Relaxed structures: Mo6IrCu

The amount of W in Mo6IrCu was varied, by putting it in place of one Mo atom (next to 4 Ir and 8 Mo) in cells of 32, 16 and 8 atoms. In each cell the atoms and the lattice relaxed.

W substituting for Mo (next to 4 Ir and 8 Mo) in Mo6IrCu (P4/mmm), 4.17% W, relaxed in PBE (VASP):
{"group": "I4/mmm", "cell": {"a": 7.851, "c": 15.738}, "sites": [["Cu", "8f", 0.25, 0.25, 0.25], ["Ir", "8h", 0.2494, 0.2494, 0.5], ["Mo", "2a", 0, 0, 0], ["Mo", "4c", 0, 0.5, 0], ["Mo", "4d", 0, 0.5, 0.25], ["Mo", "4e", 0, 0, 0.2492], ["Mo", "16n", 0, 0.2498, 0.3724], ["Mo", "16n", 0, 0.2502, 0.1266], ["W", "2b", 0, 0, 0.5]]}

W substituting for Mo (next to 4 Ir and 8 Mo) in Mo6IrCu (P4/mmm), 8.33% W, relaxed in PBE (VASP):
{"group": "I4/mmm", "cell": {"a": 5.577, "c": 15.616}, "sites": [["Cu", "4d", 0, 0.5, 0.25], ["Ir", "4c", 0, 0.5, 0], ["Mo", "2b", 0, 0, 0.5], ["Mo", "4e", 0, 0, 0.2502], ["Mo", "16m", 0.2499, 0.2499, 0.373], ["W", "2a", 0, 0, 0]]}

W substituting for Mo (next to 4 Ir and 8 Mo) in Mo6IrCu (P4/mmm), 16.7% W, relaxed in PBE (VASP):
8
Lattice="3.9188 0 0 0 3.9188 0 0 0 7.9181" pbc="T T T"
Ir 0 0 0
W 1.959 1.959 0
Mo 1.959 0 2.018
Mo 0 1.959 2.018
Cu 0 0 3.959
Mo 1.959 1.959 3.959
Mo 1.959 0 5.901
Mo 0 1.959 5.901

W substituting for Mo (next to 4 Ir and 8 Mo) in Mo6IrCu (P4/mmm), 16.7% W, relaxed in r2SCAN (VASP):
8
Lattice="3.8976 0 0 0 3.8976 0 0 0 7.9023" pbc="T T T"
Ir 0 0 0
W 1.949 1.949 0
Mo 1.949 0 2.017
Mo 0 1.949 2.017
Cu 0 0 3.951
Mo 1.949 1.949 3.951
Mo 1.949 0 5.885
Mo 0 1.949 5.885
